Crystal record: Ga2In2TeS3Se2 (P1)

Ga2In2TeS3Se2 was modelled from GaAlS2Se (Cm; itself made from Ga2S3 by substitution) by replacing 25% of the S by Te in an ordered pattern, then replacing Al by In.

HSE06: hybrid DFT (our DFT code), gave the structure
G0W0@r2SCAN: many-body GW (VASP), at the HSE06 geometry
r2SCAN: meta-GGA DFT (our DFT code), relaxed for itself

Computing times, on virtual CPUs of a shared AMD EPYC server
Method | k-points | One run
HSE06 (our DFT code) | 3×3×3 | 1.8 min on 2 CPUs
r2SCAN (our DFT code) | 5×5×4 | 3.2 min on 1 CPU
revTPSS (VASP) | 5×5×4 | not given
MGGAC (VASP) | 5×5×4 | not given
HISS (our DFT code) | 3×3×3 | 72 s on 2 CPUs
G0W0@r2SCAN (VASP) | 3×3×3 | not given
evGW@r2SCAN (VASP) | 2×2×2 | not given
One run is the wall time to compute the 10-atom cell from scratch, at fixed geometry with those k-points, plus any analysis of its bands, orbitals and charges, which differs between methods. Semilocal runs correct the energies, forces and stresses of HSE06 (our DFT code) and HISS (our DFT code) for a coarse k-mesh, and a single run's time leaves them out.

The G0W0@r2SCAN gap is rough, as its basis and k-mesh aren't fully converged. Spin-orbit coupling is left out of the properties listed below, though the crystal holds Te. The formation energy's elemental references include the S8 molecule. The HSE06 k-mesh is coarse, which can put its gap about 0.05 eV off.

Band gap (eV): HSE06 gives 2.08, G0W0@r2SCAN gives 2.34, r2SCAN gives 1.50
Formation energy (eV/atom): HSE06 gives −0.631, r2SCAN gives −0.668
Volume per atom (Å³): HSE06 gives 27.65, r2SCAN gives 27.33
Harmonic-mean electron mass (m_e): r2SCAN gives 0.196

In HSE06 the gap is nearly direct. evGW@r2SCAN tends to overestimate gaps. The self-consistent evGW@r2SCAN in the program VASP gives a band gap of 2.64 eV.

At 0 K, HSE06 finds no imaginary vibration at the zone centre.

data_Ga2In2TeS3Se2
_symmetry_space_group_name_H-M 'P1'
_symmetry_Int_Tables_number 1
_cell_length_a 6.886
_cell_length_b 6.927
_cell_length_c 7.073
_cell_angle_alpha 100.76
_cell_angle_beta 100.5
_cell_angle_gamma 118.49
loop_
_atom_site_label
_atom_site_fract_x
_atom_site_fract_y
_atom_site_fract_z
In1 0.6686 0.3503 0.4984
In2 0.1593 0.843 0.9887
Te1 0.2398 0.9461 0.4051
S1 0.7963 0.4448 0.878
S2 0.1141 0.1297 0.8711
S3 0.6196 0.636 0.3841
Ga1 0.3513 0.6567 0.4999
Ga2 0.853 0.172 0.9842
Se1 0.9679 0.2817 0.3624
Se2 0.48 0.7898 0.8779